Relaxed structures: Si3N4

Shear strain was applied to Si3N4 between [0001] and [11-20]. The strain is the decrease of the right angle between them, in hundredths of a radian. Only the atoms relaxed in the strained cells.

Si3N4 (P63/m), +2.25% shear strain between [0001] and [11-20], relaxed in PBE (VASP):
{"group": "P-1", "cell": {"a": 2.926, "b": 7.661, "c": 7.661, "alpha": 120.0, "beta": 90.64, "gamma": 90.64}, "sites": [["N", "2i", 0.2431, 0.7009, 0.6702], ["N", "2i", 0.2487, 0.3301, 0.0308], ["N", "2i", 0.25, 0.3332, 0.6665], ["N", "2i", 0.2582, 0.9692, 0.2991], ["Si", "2i", 0.2457, 0.5938, 0.825], ["Si", "2i", 0.247, 0.175, 0.7689], ["Si", "2i", 0.2573, 0.2311, 0.406]]}

Si3N4 (P63/m), +4.5% shear strain between [0001] and [11-20], relaxed in PBE (VASP):
{"group": "P-1", "cell": {"a": 2.926, "b": 7.661, "c": 7.661, "alpha": 119.99, "beta": 91.29, "gamma": 91.29}, "sites": [["N", "2i", 0.2361, 0.701, 0.6706], ["N", "2i", 0.2474, 0.3304, 0.0308], ["N", "2i", 0.2499, 0.333, 0.6662], ["N", "2i", 0.2665, 0.9692, 0.2991], ["Si", "2i", 0.2414, 0.5935, 0.8249], ["Si", "2i", 0.2438, 0.175, 0.7689], ["Si", "2i", 0.2647, 0.231, 0.4058]]}

Si3N4 (P63/m), +6.75% shear strain between [0001] and [11-20], relaxed in PBE (VASP):
{"group": "P-1", "cell": {"a": 2.927, "b": 7.662, "c": 7.662, "alpha": 119.97, "beta": 91.93, "gamma": 91.93}, "sites": [["N", "2i", 0.229, 0.7013, 0.6712], ["N", "2i", 0.2462, 0.331, 0.0307], ["N", "2i", 0.2498, 0.3325, 0.6655], ["N", "2i", 0.2749, 0.9692, 0.2989], ["Si", "2i", 0.2371, 0.593, 0.8247], ["Si", "2i", 0.2406, 0.1751, 0.7689], ["Si", "2i", 0.2722, 0.2308, 0.4054]]}
